Relaxed structures: WMoSe4

In WMoSe4, one Se atom in 16 (next to 3 W) was replaced by P, As or Sb. All runs used one cell of 24 atoms, in which the atoms and the lattice relaxed.

WMoSe4 (P-6m2), relaxed in r2SCAN+D3(BJ) (VASP):
{"group": "P-6m2", "cell": {"a": 3.301, "c": 13.037}, "sites": [["Mo", "1e", "2/3", "1/3", 0], ["Se", "2h", "1/3", "2/3", 0.1272], ["Se", "2i", "2/3", "1/3", 0.3723], ["W", "1d", "1/3", "2/3", 0.5]]}

P substituting for Se (next to 3 W) in WMoSe4 (P-6m2), 1 in 16, relaxed in r2SCAN+D3(BJ) (VASP):
{"group": "P3m1", "cell": {"a": 6.611, "c": 12.838}, "sites": [["Mo", "1a", 0, 0, 0.9978], ["Mo", "3d", 0.0003, 0.5002, 0.9969], ["P", "1a", 0, 0, 0.6209], ["Se", "1a", 0, 0, 0.3713], ["Se", "1c", "2/3", "1/3", 0.126], ["Se", "1c", "2/3", "1/3", 0.8687], ["Se", "3d", 0.0012, 0.5006, 0.6325], ["Se", "3d", 0.1657, 0.3314, 0.8684], ["Se", "3d", 0.167, 0.334, 0.1263], ["Se", "3d", 0.5008, 0.0016, 0.3751], ["W", "1c", "2/3", "1/3", 0.5045], ["W", "3d", 0.1637, 0.3274, 0.5044]]}

P substituting for Se (next to 3 W) in WMoSe4 (P-6m2), 1 in 16, relaxed in rev-vdW-DF2 (VASP):
{"group": "P3m1", "cell": {"a": 6.614, "c": 12.847}, "sites": [["Mo", "1a", 0, 0, 0.9975], ["Mo", "3d", 0.0004, 0.5002, 0.9965], ["P", "1a", 0, 0, 0.6231], ["Se", "1a", 0, 0, 0.3703], ["Se", "1c", "2/3", "1/3", 0.1271], ["Se", "1c", "2/3", "1/3", 0.867], ["Se", "3d", 0.0011, 0.5006, 0.6344], ["Se", "3d", 0.1656, 0.3312, 0.8666], ["Se", "3d", 0.167, 0.3341, 0.1275], ["Se", "3d", 0.5007, 0.0015, 0.3737], ["W", "1c", "2/3", "1/3", 0.5047], ["W", "3d", 0.164, 0.3281, 0.5047]]}

As substituting for Se (next to 3 W) in WMoSe4 (P-6m2), 1 in 16, relaxed in r2SCAN+D3(BJ) (VASP):
{"group": "P3m1", "cell": {"a": 6.624, "c": 12.845}, "sites": [["As", "1a", 0, 0, 0.6315], ["Mo", "1a", 0, 0, 0.9977], ["Mo", "3d", 0.0003, 0.5001, 0.9971], ["Se", "1a", 0, 0, 0.373], ["Se", "1c", "2/3", "1/3", 0.126], ["Se", "1c", "2/3", "1/3", 0.869], ["Se", "3d", 0.0008, 0.5004, 0.6309], ["Se", "3d", 0.166, 0.3319, 0.8688], ["Se", "3d", 0.1669, 0.3338, 0.1263], ["Se", "3d", 0.5009, 0.0018, 0.3738], ["W", "1c", "2/3", "1/3", 0.5032], ["W", "3d", 0.1656, 0.3313, 0.503]]}

As substituting for Se (next to 3 W) in WMoSe4 (P-6m2), 1 in 16, relaxed in rev-vdW-DF2 (VASP):
{"group": "P3m1", "cell": {"a": 6.627, "c": 12.854}, "sites": [["As", "1a", 0, 0, 0.6339], ["Mo", "1a", 0, 0, 0.9974], ["Mo", "3d", 0.0003, 0.5002, 0.9967], ["Se", "1a", 0, 0, 0.3719], ["Se", "1c", "2/3", "1/3", 0.1271], ["Se", "1c", "2/3", "1/3", 0.8673], ["Se", "3d", 0.0008, 0.5004, 0.6329], ["Se", "3d", 0.1658, 0.3317, 0.8671], ["Se", "3d", 0.1669, 0.3338, 0.1274], ["Se", "3d", 0.5009, 0.0017, 0.3723], ["W", "1c", "2/3", "1/3", 0.5035], ["W", "3d", 0.1659, 0.3317, 0.5033]]}

Sb substituting for Se (next to 3 W) in WMoSe4 (P-6m2), 1 in 16, relaxed in r2SCAN+D3(BJ) (VASP):
{"group": "P3m1", "cell": {"a": 6.621, "c": 13.132}, "sites": [["Mo", "1a", 0, 0, 0.0012], ["Mo", "3d", 0.5002, 0.0004, 0.0021], ["Sb", "1a", 0, 0, 0.6483], ["Se", "1a", 0, 0, 0.3691], ["Se", "1c", "2/3", "1/3", 0.128], ["Se", "1c", "2/3", "1/3", 0.8755], ["Se", "3d", 0.0001, 0.5, 0.6222], ["Se", "3d", 0.1664, 0.3328, 0.1277], ["Se", "3d", 0.1673, 0.3346, 0.8759], ["Se", "3d", 0.5003, 0.0005, 0.3701], ["W", "1c", "2/3", "1/3", 0.4963], ["W", "3d", 0.1643, 0.3287, 0.4959]]}

Sb substituting for Se (next to 3 W) in WMoSe4 (P-6m2), 1 in 16, relaxed in rev-vdW-DF2 (VASP):
{"group": "P3m1", "cell": {"a": 6.615, "c": 13.157}, "sites": [["Mo", "1a", 0, 0, 0.001], ["Mo", "3d", 0.5003, 0.0005, 0.002], ["Sb", "1a", 0, 0, 0.6506], ["Se", "1a", 0, 0, 0.3677], ["Se", "1c", "2/3", "1/3", 0.1294], ["Se", "1c", "2/3", "1/3", 0.874], ["Se", "3d", 0.1664, 0.3327, 0.129], ["Se", "3d", 0.1674, 0.3348, 0.8744], ["Se", "3d", 0.5, 0, 0.3683], ["Se", "3d", 0.5002, 0.0004, 0.6242], ["W", "1c", "2/3", "1/3", 0.4966], ["W", "3d", 0.1648, 0.3297, 0.4958]]}
